CaBeNH (P3m1)

This crystal was modelled from CaBePH (P3m1) by replacing P by N.

VASP relaxed the cell in HSE06, with PBE PAW potentials (H, Be, N, Ca_sv), a 520 eV cutoff, Gaussian smearing of 0.02 eV, 25% exact exchange screened at 0.2 1/Å, and energies, forces and stresses corrected to twice the k-points along each axis by r2SCAN's change. A copy was also relaxed with r2SCAN (VASP) and r2SCAN+SOC (VASP).

Computing times, on virtual CPUs of a shared Intel Xeon server
Method | k-points | One run
HSE06 (VASP) | 4×4×3 | not given
r2SCAN (VASP) | 9×9×6 | not given
TASK (GPAW) | 9×9×6 | 54 s on 2 CPUs
r2SCAN+SOC (VASP) | 9×9×6 | not given
HSEsol (VASP) | 5×5×4 | not given
RPA@r2SCAN (VASP) | n/a | not given
HSE06+BSE (VASP) | 8×8×6 | not given
One run is the wall time to compute the 4-atom cell from scratch, at fixed geometry with those k-points, plus any analysis of its bands, orbitals and charges, which differs between methods. Semilocal runs correct the energies, forces and stresses of HSE06 (VASP) and HSEsol (VASP) for a coarse k-mesh, and a single run's time leaves them out. The time of a method with +BSE in its name includes its semilocal bands and screening, but not the run whose gap it borrows. The RPA's time for a cell covers about twenty starts of its program, on the primitive cell and several k-meshes, which count as one run.

The cell's proportions changed by 28% as it relaxed. The HSE06 k-mesh is coarse, which can put its gap about 0.1 eV off.

The crystal is trigonal (P3m1). Its primitive cell in POSCAR format:
CaBeNH
1.0
3.1679 0 0
-1.584 2.7435 0
0 0 4.6929
H Be N Ca
1 1 1 1
Direct
0.3333 0.6667 0.1492
0.3333 0.6667 0.4645
0.6667 0.3333 0.5775
0 0 0.8954

At 0 K, PBEsol in the program VASP finds no imaginary vibration at the zone centre. The RPA's numerical error is about 5 meV per atom in a crystal with a clear gap and 15 in one without, or at times three times that, so it doesn't resolve smaller differences. In RPA@r2SCAN (VASP), at the HSE06 geometry, this crystal's formation energy from the elements is −0.695 eV/atom.

Property | HSE06 | r2SCAN | r2SCAN+SOC
Band gap (eV) | 2.86 | 2.12 | 2.12
Formation energy (eV/atom) | −0.642 | −0.748 | n/a
Volume per atom (Å³) | 10.20 | 10.24 | 10.25
Bulk modulus (GPa) | 89 | 88 | n/a
Harmonic-mean electron mass (m_e) | n/a | 0.623 | 0.623
Harmonic-mean hole mass (m_e) | n/a | 0.47 | 0.47

In HSE06 the gap is indirect; the conduction edge is mainly Ca d. PBEsol+D3(BJ) in the program GPAW disagrees on the band gap, giving 1.25 eV. Excitons were added by the Bethe-Salpeter equation (HSE06+BSE, in VASP), on r2SCAN bands moved rigidly to the gap of HSE06. The equation's k-mesh and limited bands can put its refractive index 5% off, or 10% near the absorption edge. HSE06's gap is often 1 to 3 eV too narrow in a wide-gap crystal, and about 1 eV in a thin film, which puts the excitons too low by as much, and an index up to 15% too high. In HSE06+BSE, the mean refractive index at 589 nm is 2.59.